Relaxed structures: Ti3NiGe2Si2

In Ti3NiGe2Si2, every Ti atom was replaced by V, Zr or Ta. Each began in the structure of Ti3NiGe2Si2, and the atoms and the lattice relaxed within its symmetry.

Ti3NiGe2Si2 (Pmm2), unstable to distortion according to a learned potential, relaxed in PBEsol (GPAW):
{"group": "Pmm2", "cell": {"a": 3.663, "b": 6.827, "c": 4.626}, "sites": [["Ge", "2g", 0, 0.2456, 0.5961], ["Ni", "1a", 0, 0, 0.0054], ["Si", "2h", 0.5, 0.2228, 0.0099], ["Ti", "1b", 0, 0.5, 0.1054], ["Ti", "1c", 0.5, 0, 0.4721], ["Ti", "1d", 0.5, 0.5, 0.6112]]}

V3NiGe2Si2 (Pmm2), relaxed in PBEsol (GPAW):
{"group": "Pmm2", "cell": {"a": 2.745, "b": 7.639, "c": 5.037}, "sites": [["Ge", "2g", 0, 0.245, 0.6451], ["Ni", "1a", 0, 0, 0.9817], ["Si", "2h", 0.5, 0.2411, 0.128], ["V", "1b", 0, 0.5, 0.9679], ["V", "1c", 0.5, 0, 0.4559], ["V", "1d", 0.5, 0.5, 0.4542]]}

Zr3NiGe2Si2 (Pmm2), unstable to distortion according to a learned potential, relaxed in PBEsol (GPAW):
{"group": "Pmm2", "cell": {"a": 3.808, "b": 6.997, "c": 5.035}, "sites": [["Ge", "2g", 0, 0.2406, 0.6165], ["Ni", "1a", 0, 0, 0.9937], ["Si", "2h", 0.5, 0.2087, 0.993], ["Zr", "1b", 0, 0.5, 0.1172], ["Zr", "1c", 0.5, 0, 0.4538], ["Zr", "1d", 0.5, 0.5, 0.6223]]}

Ta3NiGe2Si2 (Pmm2), relaxed in PBEsol (GPAW):
{"group": "Pmm2", "cell": {"a": 3.092, "b": 7.842, "c": 5.034}, "sites": [["Ge", "2g", 0, 0.2416, 0.6483], ["Ni", "1a", 0, 0, 0.99], ["Si", "2h", 0.5, 0.2309, 0.1088], ["Ta", "1b", 0, 0.5, 0.9766], ["Ta", "1c", 0.5, 0, 0.4657], ["Ta", "1d", 0.5, 0.5, 0.4595]]}

Zr3NiGe2Si2 (Pmm2), held on the lattice of Ti3NiGe2Si2, relaxed in r2SCAN (VASP):
{"group": "Pmm2", "cell": {"a": 3.675, "b": 6.811, "c": 4.729}, "sites": [["Ge", "2g", 0, 0.2406, 0.6201], ["Ni", "1a", 0, 0, 0.9957], ["Si", "2h", 0.5, 0.2106, 0.9927], ["Zr", "1b", 0, 0.5, 0.1184], ["Zr", "1c", 0.5, 0, 0.4563], ["Zr", "1d", 0.5, 0.5, 0.6099]]}

Zr3NiGe2Si2 (Pmm2), held on the lattice of Ti3NiGe2Si2, relaxed in PBEsol (GPAW):
{"group": "Pmm2", "cell": {"a": 3.663, "b": 6.827, "c": 4.626}, "sites": [["Ge", "2g", 0, 0.2414, 0.6131], ["Ni", "1a", 0, 0, 0.9974], ["Si", "2h", 0.5, 0.2149, 0], ["Zr", "1b", 0, 0.5, 0.1149], ["Zr", "1c", 0.5, 0, 0.4624], ["Zr", "1d", 0.5, 0.5, 0.6049]]}
